Relaxed structures from a DFT study of Ce on Zn's site in ZnInGaO4 (R3m)

They can include metastable forms and reference structures, such as a clean host or a free molecule. Learned potentials proposed many of the starting structures, and made any amorphous part.

A periodic cell (CeGa9In9O36Zn8, charge +2), relaxed in r2SCAN:
63
Lattice="-4.966 -8.6013 0 4.966 -8.6013 0 -1.6553 -4.7785 8.5883" pbc="T T T"
Zn -0.019 -11.461 0.021
Zn 0.002 -5.739 0
O 1.666 -6.7 0.541
O 0 -15.175 0.569
O -1.652 -12.424 0.577
O 1.642 -12.42 0.566
O -3.19 -9.628 0.577
O 0.001 -9.564 0.576
O 3.205 -9.617 0.569
O -1.673 -6.696 0.554
O -0.005 -3.81 0.554
O 0.011 -17.212 2.376
O -1.658 -14.331 2.491
O 1.646 -14.341 2.537
Ga 1.639 -12.416 2.519
O -3.304 -11.464 2.514
O -0.01 -11.463 2.507
O 3.31 -11.459 2.533
O -1.656 -8.61 2.512
O 1.649 -8.603 2.494
Ga -1.656 -6.7 2.517
Ga 1.664 -6.696 2.517
O 0.006 -5.738 2.514
Ga 0.009 -3.818 2.517
Ga -0.018 -15.25 2.589
Ga -1.655 -12.423 2.558
Ga -3.263 -9.585 2.632
Ga -0.002 -9.56 2.558
Ga 3.264 -9.565 2.591
O -1.627 -18.093 4.483
O -0.045 -15.352 4.48
O -3.267 -15.317 4.459
O -4.948 -12.41 4.452
O -1.66 -12.437 4.502
O 1.634 -12.412 4.453
O -3.344 -9.537 4.525
O 0.007 -9.548 4.502
O -1.659 -6.715 4.452
In 1.612 -14.359 5.395
In 3.308 -11.422 5.399
In 0.042 -5.76 5.382
In -1.667 -14.338 5.578
In -3.312 -11.474 5.567
In -0.008 -11.464 5.555
In -1.652 -8.597 5.57
In 1.649 -8.59 5.579
In -0.006 -17.198 5.652
O -1.659 -4.778 6.428
O -1.671 -16.238 6.649
O -3.364 -13.391 6.609
O 0.034 -13.395 6.595
O -5.004 -10.551 6.617
O -1.666 -10.507 6.628
O 1.685 -10.535 6.598
O -3.296 -7.592 6.62
O -0.017 -7.593 6.611
Ce -1.632 -4.798 8.515
Zn -3.221 -13.37 8.561
Zn -0.086 -13.371 8.551
Zn -4.916 -10.452 8.566
Zn 1.599 -10.446 8.554
Zn -3.34 -7.724 8.57
Zn 0.035 -7.729 8.563

A periodic cell (CeGa9In9O36Zn8, charge +1, atomic moments summing to 0.9 μB), relaxed in r2SCAN:
63
Lattice="-4.966 -8.6013 0 4.966 -8.6013 0 -1.6553 -4.7785 8.5883" pbc="T T T"
Zn -0.017 -11.46 0.022
Zn 0.003 -5.74 0.006
O 1.667 -6.7 0.544
O 0.001 -15.105 0.604
O -1.653 -12.426 0.574
O 1.646 -12.427 0.564
O -3.146 -9.655 0.605
O 3.141 -9.662 0.604
O -0.002 -9.56 0.572
O -1.671 -6.692 0.555
O -0.007 -3.811 0.552
O 0.004 -17.208 2.42
O -1.671 -14.326 2.523
Ga 1.639 -12.417 2.512
O -3.302 -11.474 2.528
O -0.013 -11.46 2.489
O -1.648 -8.606 2.529
O 1.638 -8.593 2.523
Ga -1.654 -6.703 2.513
Ga 1.661 -6.694 2.521
O 0.007 -5.738 2.514
Ga 0.012 -3.817 2.512
Ga -0.017 -15.251 2.573
O 1.658 -14.337 2.57
Ga -1.656 -12.421 2.554
O 3.311 -11.476 2.567
Ga -3.27 -9.582 2.602
Ga -0.004 -9.557 2.553
Ga 3.263 -9.568 2.571
O -4.921 -12.405 4.442
O 1.601 -12.393 4.44
O -1.648 -6.738 4.443
O -1.64 -18.096 4.477
O -3.271 -15.316 4.471
O -0.045 -15.338 4.479
O -1.649 -12.428 4.501
O 0.006 -9.559 4.502
O -3.333 -9.543 4.511
In 1.625 -14.35 5.384
In 3.308 -11.434 5.382
In 0.033 -5.752 5.392
In -0.002 -17.201 5.628
In -1.661 -14.33 5.583
In -3.306 -11.47 5.565
In -0.007 -11.463 5.572
In -1.651 -8.603 5.565
In 1.647 -8.598 5.584
O -1.662 -4.774 6.338
O -1.666 -16.242 6.643
O -3.352 -13.387 6.604
O 0.038 -13.394 6.599
O -4.999 -10.545 6.601
O -1.664 -10.506 6.635
O 1.687 -10.537 6.6
O -3.296 -7.599 6.605
O -0.017 -7.602 6.61
Ce -1.646 -4.79 8.509
Zn -3.238 -13.376 8.562
Zn -0.079 -13.379 8.557
Zn -4.927 -10.461 8.553
Zn 1.612 -10.451 8.559
Zn -3.345 -7.718 8.557
Zn 0.035 -7.717 8.567

A periodic cell (CeGa25In25O100Zn24, charge +2), relaxed in r2SCAN:
175
Lattice="-8.2766 -4.7785 8.5883 0 9.557 8.5883 -8.2766 4.7785 -8.5883" pbc="T T T"
O -8.274 4.778 -6.213
Ga -9.981 3.795 -5.99
Ga -6.571 3.795 -5.986
Ga -8.276 6.747 -5.99
O -9.904 3.84 -4.092
O -6.648 3.84 -4.09
O -8.277 6.659 -4.093
In -13.238 1.916 -3.053
In -3.316 1.916 -3.053
In -8.277 10.509 -3.053
In -9.93 1.905 -3.023
In -6.624 1.905 -3.021
In -11.593 4.786 -3.023
In -4.961 4.786 -3.021
In -9.94 7.649 -3.023
In -6.614 7.649 -3.023
In -8.277 4.78 -2.949
O -11.591 2.867 -1.981
O -8.277 2.856 -1.961
O -4.962 2.866 -1.98
O -9.943 5.742 -1.962
O -6.611 5.743 -1.961
O -8.277 8.606 -1.981
Zn -11.582 2.871 -0.009
Zn -8.277 2.865 0.012
Zn -4.971 2.871 -0.007
Zn -9.936 5.738 0.011
Zn -6.618 5.737 0.012
Zn -8.277 8.596 -0.009
O -13.269 1.898 0.537
O -9.939 1.91 0.55
O -6.615 1.909 0.55
O -3.285 1.897 0.538
O -11.593 4.776 0.549
O -8.277 4.78 0.55
O -4.96 4.775 0.55
O -9.931 7.655 0.549
O -6.622 7.654 0.55
O -8.276 10.543 0.537
Ga -11.576 -0.958 2.524
Ga -4.975 -0.958 2.524
Ga -8.275 -0.94 2.488
O -13.239 -0.002 2.497
O -9.933 0.003 2.493
O -6.616 0.003 2.492
O -3.313 -0.002 2.499
Ga -13.242 1.912 2.528
Ga -9.934 1.913 2.521
Ga -6.618 1.913 2.521
Ga -3.31 1.912 2.528
O -14.898 2.872 2.497
O -11.597 2.862 2.488
O -8.276 2.865 2.495
O -4.955 2.862 2.488
O -1.654 2.872 2.498
Ga -14.895 4.79 2.524
Ga -11.587 4.777 2.521
Ga -8.276 4.779 2.521
Ga -4.965 4.777 2.521
Ga -1.657 4.79 2.524
O -13.241 5.731 2.491
O -9.933 5.736 2.494
O -6.618 5.736 2.495
O -3.31 5.731 2.492
Ga -13.229 7.639 2.488
Ga -9.929 7.648 2.521
Ga -6.622 7.648 2.521
Ga -3.322 7.639 2.488
O -11.582 8.604 2.491
O -8.276 8.614 2.488
O -4.968 8.603 2.493
Ga -11.594 10.506 2.524
Ga -8.276 10.514 2.528
Ga -4.958 10.506 2.524
O -9.935 11.467 2.496
O -6.617 11.468 2.497
O -8.277 -0.898 4.439
O -13.194 7.619 4.439
O -3.359 7.619 4.439
O -11.592 -0.951 4.473
O -4.962 -0.951 4.473
O -13.253 1.907 4.473
O -9.938 1.918 4.464
O -6.616 1.918 4.464
O -3.301 1.907 4.474
O -14.898 4.776 4.473
O -11.587 4.773 4.464
O -8.277 4.78 4.462
O -4.967 4.773 4.464
O -1.656 4.775 4.473
O -9.926 7.65 4.464
O -6.629 7.649 4.464
O -11.584 10.517 4.473
O -8.277 10.526 4.473
O -4.971 10.517 4.473
In -8.278 -2.81 5.374
In -14.852 8.576 5.371
In -1.704 8.576 5.373
In -9.936 0.017 5.535
In -6.618 0.017 5.536
In -11.586 2.871 5.538
In -8.277 2.871 5.529
In -4.969 2.87 5.538
In -13.232 5.725 5.536
In -9.931 5.735 5.529
In -6.624 5.734 5.529
In -3.322 5.725 5.536
In -11.573 8.599 5.536
In -8.278 8.6 5.538
In -4.981 8.599 5.535
O -9.903 -1.935 6.578
O -6.652 -1.935 6.578
O -11.582 0.959 6.605
O -8.277 0.956 6.596
O -4.972 0.959 6.605
O -13.24 3.829 6.605
O -9.931 3.826 6.59
O -6.624 3.826 6.59
O -3.315 3.828 6.605
O -14.907 6.732 6.576
O -11.59 6.693 6.596
O -8.277 6.689 6.59
O -4.965 6.693 6.596
O -1.648 6.731 6.578
O -13.282 9.546 6.576
O -3.274 9.546 6.577
O -9.934 9.554 6.605
O -6.62 9.553 6.605
Zn -10.002 -1.816 8.531
Zn -6.552 -1.815 8.531
Zn -9.931 3.825 8.547
Zn -6.622 3.825 8.547
Zn -14.85 6.583 8.53
Zn -1.703 6.582 8.531
Zn -8.276 6.689 8.547
Zn -13.125 9.571 8.53
Zn -3.427 9.571 8.53
Zn -11.598 0.967 8.57
Zn -8.277 0.971 8.557
Zn -4.954 0.968 8.569
Zn -13.238 3.807 8.569
Zn -3.314 3.808 8.569
Zn -11.575 6.684 8.558
Zn -4.978 6.684 8.557
Zn -9.915 9.563 8.569
Zn -6.636 9.563 8.57
O -8.277 -2.735 9.138
O -9.934 0.029 9.136
O -6.619 0.03 9.136
O -11.579 2.872 9.125
O -8.276 2.879 9.124
O -4.974 2.873 9.124
O -13.219 5.718 9.136
O -9.923 5.73 9.124
O -6.63 5.73 9.124
O -3.334 5.718 9.136
O -14.781 8.535 9.135
O -1.77 8.536 9.138
O -11.56 8.591 9.136
O -8.275 8.593 9.124
O -4.991 8.59 9.136
O -8.276 0.952 11.079
Ga -8.276 2.864 11.069
O -9.938 3.819 11.107
O -6.612 3.819 11.109
Ga -9.935 5.738 11.069
Ga -6.616 5.738 11.069
O -11.591 6.693 11.079
O -8.276 6.7 11.107
O -4.961 6.693 11.079
O -8.278 2.848 13.021
O -9.95 5.747 13.02
O -6.605 5.748 13.021
O -8.278 4.781 15.014
Ce -8.273 4.777 17.108

A periodic cell (CeGa9In9O36Zn8, charge +2), relaxed in HSE06:
63
Lattice="-4.966 -8.6013 0 4.966 -8.6013 0 -1.6553 -4.7785 8.5883" pbc="T T T"
Zn -0.016 -11.461 0.012
O 1.664 -6.698 0.543
O 0 -15.185 0.566
O -1.651 -12.424 0.575
O 1.644 -12.421 0.575
O -3.206 -9.619 0.569
O 0 -9.564 0.575
O 3.214 -9.613 0.566
O -1.672 -6.697 0.56
O -0.003 -3.808 0.559
O 0.009 -17.21 2.385
O -1.654 -14.334 2.498
O 1.645 -14.341 2.542
Ga 1.64 -12.416 2.526
O -3.304 -11.462 2.517
O -0.009 -11.464 2.513
O 3.309 -11.459 2.539
O -1.659 -8.612 2.517
O 1.653 -8.605 2.5
Ga -1.656 -6.7 2.519
Ga 1.665 -6.697 2.515
O 0.007 -5.739 2.517
Ga 0.008 -3.819 2.519
Ga -0.014 -15.25 2.596
Ga -1.654 -12.423 2.553
Ga -3.266 -9.584 2.636
Ga -0.002 -9.561 2.554
Ga 3.266 -9.568 2.597
O -1.63 -18.101 4.486
O -3.271 -15.316 4.46
O -0.039 -15.345 4.485
O -4.955 -12.414 4.458
O -1.66 -12.434 4.498
O 1.641 -12.416 4.462
O 0.005 -9.55 4.499
O -3.341 -9.541 4.526
O -1.659 -6.707 4.458
In 1.613 -14.358 5.41
In 3.308 -11.422 5.412
In 0.043 -5.76 5.394
In -0.006 -17.2 5.641
In -1.667 -14.335 5.574
In -3.311 -11.475 5.567
In -0.008 -11.465 5.553
In -1.651 -8.598 5.569
In 1.648 -8.593 5.573
O -1.658 -4.778 6.457
O -1.67 -16.239 6.63
O -3.356 -13.389 6.597
O 0.027 -13.392 6.586
O -4.997 -10.545 6.606
O -1.665 -10.508 6.614
O 1.679 -10.531 6.587
O -3.299 -7.602 6.607
O -0.015 -7.602 6.597
Zn -0.093 -13.366 8.546
Zn 1.594 -10.443 8.548
Ce -1.639 -4.792 8.537
Zn -3.219 -13.369 8.555
Zn -1.657 -10.514 8.582
Zn -4.911 -10.448 8.56
Zn -3.342 -7.729 8.561
Zn 0.035 -7.733 8.555

A periodic cell (CeGa9In9O36Zn8, charge +1, net moment 1 μB), relaxed in HSE06:
63
Lattice="-4.966 -8.6013 0 4.966 -8.6013 0 -1.6553 -4.7785 8.5883" pbc="T T T"
Zn -0.015 -11.462 0.018
Zn 0.001 -5.735 0.002
O 1.668 -6.699 0.548
O 0.004 -15.092 0.618
O -1.653 -12.427 0.574
O 1.649 -12.426 0.574
O -3.141 -9.655 0.614
O 3.128 -9.667 0.62
O -0.002 -9.561 0.574
O -1.672 -6.693 0.558
O -0.006 -3.805 0.557
O 0.001 -17.209 2.431
O -1.672 -14.328 2.537
Ga 1.638 -12.417 2.519
O -3.3 -11.477 2.533
O -0.015 -11.46 2.492
O -1.644 -8.606 2.535
O 1.637 -8.591 2.538
Ga -1.652 -6.704 2.516
Ga 1.662 -6.694 2.526
O 0.009 -5.739 2.512
Ga 0.014 -3.819 2.516
Ga -0.012 -15.25 2.573
O 1.665 -14.336 2.582
Ga -1.656 -12.423 2.552
O 3.313 -11.481 2.58
Ga -3.268 -9.582 2.596
Ga -0.004 -9.558 2.552
Ga 3.262 -9.572 2.574
O -4.919 -12.408 4.444
O 1.597 -12.392 4.444
O -1.646 -6.739 4.445
O -1.643 -18.107 4.481
O -3.279 -15.31 4.478
O -0.04 -15.332 4.48
O -1.649 -12.427 4.503
O 0.004 -9.562 4.504
O -3.33 -9.546 4.507
In 1.626 -14.35 5.381
In 3.308 -11.437 5.384
In 0.031 -5.752 5.4
In -0.003 -17.202 5.609
In -1.663 -14.332 5.573
In -3.307 -11.471 5.556
In -0.008 -11.464 5.567
In -1.651 -8.602 5.557
In 1.647 -8.597 5.574
O -1.662 -4.774 6.316
O -1.662 -16.243 6.629
O -3.345 -13.383 6.599
O 0.03 -13.393 6.591
O -4.993 -10.539 6.593
O -1.668 -10.506 6.621
O 1.681 -10.531 6.591
O -3.301 -7.607 6.595
O -0.014 -7.612 6.6
Ce -1.653 -4.785 8.507
Zn -3.24 -13.38 8.563
Zn -0.081 -13.38 8.558
Zn -4.929 -10.456 8.553
Zn 1.616 -10.45 8.558
Zn -3.348 -7.714 8.555
Zn 0.039 -7.709 8.565

A periodic cell (CeGa9In9O36Zn8, charge +2), relaxed in DD-RSH-CAM:
63
Lattice="-4.966 -8.6013 0 4.966 -8.6013 0 -1.6553 -4.7785 8.5883" pbc="T T T"
Zn -0.014 -11.462 0.014
O 0.001 -15.197 0.573
O -1.65 -12.423 0.584
O 1.645 -12.421 0.587
O -3.222 -9.611 0.572
O -0.001 -9.565 0.584
O 3.226 -9.606 0.572
O -1.673 -6.698 0.57
O 1.665 -6.698 0.553
O -0.003 -3.806 0.569
O 0.007 -17.208 2.391
O -1.652 -14.334 2.498
O 1.643 -14.341 2.541
Ga 1.64 -12.416 2.531
O -3.304 -11.46 2.516
O -0.008 -11.464 2.513
O 3.308 -11.457 2.538
O -1.66 -8.613 2.516
O 1.655 -8.607 2.5
Ga -1.656 -6.701 2.523
Ga 1.665 -6.697 2.518
O 0.007 -5.739 2.516
Ga 0.008 -3.819 2.523
Ga -0.013 -15.249 2.601
Ga -1.653 -12.422 2.554
Ga -3.267 -9.583 2.638
Ga -0.002 -9.561 2.555
Ga 3.266 -9.569 2.602
O -1.633 -18.107 4.485
O -3.274 -15.314 4.459
O -0.035 -15.339 4.485
O -4.957 -12.415 4.457
O -1.66 -12.434 4.495
O 1.644 -12.418 4.462
O 0.004 -9.55 4.495
O -3.338 -9.542 4.522
O -1.659 -6.704 4.457
In 1.613 -14.358 5.411
In 3.308 -11.422 5.413
In 0.043 -5.76 5.394
In -0.008 -11.465 5.546
In -0.006 -17.2 5.627
In -1.667 -14.335 5.565
In -3.311 -11.475 5.561
In -1.651 -8.599 5.562
In 1.648 -8.593 5.565
O -1.657 -4.778 6.456
O -1.668 -16.24 6.616
O -3.352 -13.388 6.588
O 0.023 -13.39 6.577
O -4.994 -10.54 6.597
O -1.664 -10.508 6.603
O 1.675 -10.528 6.578
O -3.301 -7.608 6.597
O -0.014 -7.607 6.588
Ce -1.643 -4.789 8.54
Zn -3.219 -13.371 8.559
Zn -0.094 -13.368 8.551
Zn -1.657 -10.514 8.585
Zn -4.911 -10.445 8.564
Zn 1.595 -10.441 8.553
Zn -3.344 -7.73 8.565
Zn 0.037 -7.732 8.559

A periodic cell (CeGa9In9O36Zn8, charge +1, net moment 1 μB), relaxed in DD-RSH-CAM:
63
Lattice="-4.966 -8.6013 0 4.966 -8.6013 0 -1.6553 -4.7785 8.5883" pbc="T T T"
Zn -0.013 -11.463 0.024
Zn -0.002 -5.736 0.011
O 0.002 -15.098 0.629
O -1.652 -12.429 0.587
O 1.653 -12.427 0.587
O -3.143 -9.657 0.633
O 3.139 -9.662 0.632
O 0.002 -9.561 0.586
O -1.676 -6.696 0.57
O 1.667 -6.7 0.56
O -0.008 -3.804 0.57
O 0.006 -17.209 2.435
O -1.673 -14.329 2.544
Ga 1.639 -12.417 2.524
O -3.3 -11.48 2.538
O -0.015 -11.461 2.495
O -1.642 -8.607 2.54
O 1.638 -8.592 2.546
Ga -1.653 -6.705 2.522
Ga 1.66 -6.695 2.53
O 0.007 -5.74 2.505
Ga 0.013 -3.82 2.523
Ga -0.013 -15.248 2.575
O 1.663 -14.335 2.587
Ga -1.656 -12.425 2.557
O 3.313 -11.48 2.587
Ga -3.263 -9.587 2.604
Ga -0.002 -9.558 2.557
Ga 3.264 -9.571 2.576
O -4.92 -12.411 4.447
O 1.594 -12.391 4.445
O -1.645 -6.738 4.447
O -1.644 -18.11 4.479
O -3.285 -15.307 4.481
O -0.039 -15.33 4.479
O -1.651 -12.427 4.505
O 0.003 -9.562 4.505
O -3.328 -9.549 4.508
In 1.625 -14.349 5.372
In 3.306 -11.438 5.373
In 0.028 -5.752 5.398
In -0.004 -17.202 5.597
In -1.665 -14.332 5.566
In -3.308 -11.473 5.552
In -0.01 -11.464 5.562
In -1.652 -8.603 5.552
In 1.646 -8.597 5.565
O -1.669 -4.771 6.305
O -1.663 -16.244 6.618
O -3.347 -13.384 6.595
O 0.026 -13.393 6.583
O -4.994 -10.537 6.584
O -1.668 -10.507 6.616
O 1.679 -10.53 6.583
O -3.304 -7.61 6.584
O -0.016 -7.613 6.595
Ce -1.644 -4.791 8.505
Zn -3.238 -13.385 8.574
Zn -0.076 -13.383 8.563
Zn -4.933 -10.455 8.556
Zn 1.617 -10.45 8.563
Zn -3.348 -7.709 8.557
Zn 0.04 -7.712 8.574
